Relaxed structures: BN

A uniaxial stress strained BN along [11-20]. Positive strain is tensile. The atoms and the rest of the lattice relaxed, so that the only stress is the imposed one.

BN (P63/mmc), -1% uniaxial strain along [11-20], relaxed in rev-vdW-DF2 (VASP):
{"group": "Cmcm", "cell": {"a": 2.485, "b": 4.357, "c": 6.544}, "sites": [["B", "4c", 0, 0.0014, 0.75], ["N", "4c", 0, 0.3339, 0.75]]}

BN (P63/mmc), -2% uniaxial strain along [11-20], relaxed in rev-vdW-DF2 (VASP):
{"group": "Cmcm", "cell": {"a": 2.46, "b": 4.367, "c": 6.54}, "sites": [["B", "4c", 0, 0.0028, 0.75], ["N", "4c", 0, 0.3343, 0.75]]}

BN (P63/mmc), -3% uniaxial strain along [11-20], relaxed in rev-vdW-DF2 (VASP):
{"group": "Cmcm", "cell": {"a": 2.435, "b": 4.378, "c": 6.532}, "sites": [["B", "4c", 0, 0.0097, 0.75], ["N", "4c", 0, 0.3403, 0.75]]}

BN (P63/mmc), -3% uniaxial strain along [11-20], other dimensions held, relaxed in rev-vdW-DF2 (VASP):
{"group": "Cmcm", "cell": {"a": 2.435, "b": 4.347, "c": 6.548}, "sites": [["B", "4c", 0, 0.0059, 0.75], ["N", "4c", 0, 0.3369, 0.75]]}
